Relaxed structures: CdBiO2Br

Films of CdBiO2Br with (010) faces were cut to different thicknesses. Each has the bulk's composition, and bare surfaces. The in-plane lattice was held at the bulk's, and all atoms relaxed.

CdBiO2Br (P21/m), relaxed in PBEsol:
{"group": "P2_1/m", "cell": {"a": 6.364, "b": 4.183, "c": 7.581, "beta": 99.54}, "sites": [["Bi", "2e", 0.1832, 0.25, 0.4012], ["Br", "2e", 0.4706, 0.75, 0.1983], ["Cd", "2e", 0.147, 0.25, 0.8987], ["O", "2e", 0.0104, 0.75, 0.8566], ["O", "2e", 0.0427, 0.75, 0.4045]]}

The (010) surface of CdBiO2Br (P21/m), 4.2 Å film, relaxed in PBEsol:
10
Lattice="7.5806 0.0609 0 -1.1058 6.2665 0 0 0 15.1018" pbc="T T F"
Br 5.819 3.518 6.074
O 4.612 0.177 6.471
O 1.098 0.328 6.555
Cd 6.687 1.253 6.951
Bi 2.829 1.319 7.109
Bi 3.646 5.008 7.993
Cd -0.212 5.074 8.15
O 5.376 5.999 8.547
O 1.863 6.15 8.631
Br 0.656 2.809 9.028

The (010) surface of CdBiO2Br (P21/m), 6.3 Å film, relaxed in PBEsol:
15
Lattice="7.5806 0.0609 0 -1.1058 6.2665 0 0 0 17.2037" pbc="T T F"
Br 5.54 3.192 6.248
O 1.088 0.048 6.567
Cd 6.628 0.882 6.597
Bi 2.858 1.183 6.553
O 3.411 6.112 6.564
O 3.03 0.56 8.602
Br 0.999 3.01 8.602
Bi 3.577 5.179 8.602
Cd -0.121 5.363 8.602
O 5.407 6.204 8.602
O 1.088 0.048 10.637
Cd 6.628 0.882 10.607
O 3.411 6.112 10.64
Bi 2.858 1.183 10.65
Br 5.54 3.192 10.956

The (010) surface of CdBiO2Br (P21/m), 8.4 Å film, relaxed in PBEsol:
20
Lattice="7.5806 0.0609 0 -1.1058 6.2665 0 0 0 19.3055" pbc="T T F"
Br 6.124 3.992 6.346
O 4.651 0.583 6.591
O 1.164 0.667 6.643
Cd 6.718 1.544 6.878
Bi 2.885 1.774 7.005
Bi 3.677 5.446 8.276
Cd -0.136 5.524 8.403
O 6.534 0.269 8.685
O 3.035 0.53 8.729
Br 1.195 3.27 9.138
Br 5.28 3.058 10.167
O 3.44 5.797 10.576
O -0.059 6.058 10.621
Cd 6.611 0.803 10.903
Bi 2.798 0.881 11.029
Bi 3.59 4.554 12.301
Cd -0.243 4.784 12.428
O 1.824 5.745 12.714
O 5.311 5.661 12.662
Br 0.351 2.336 12.959
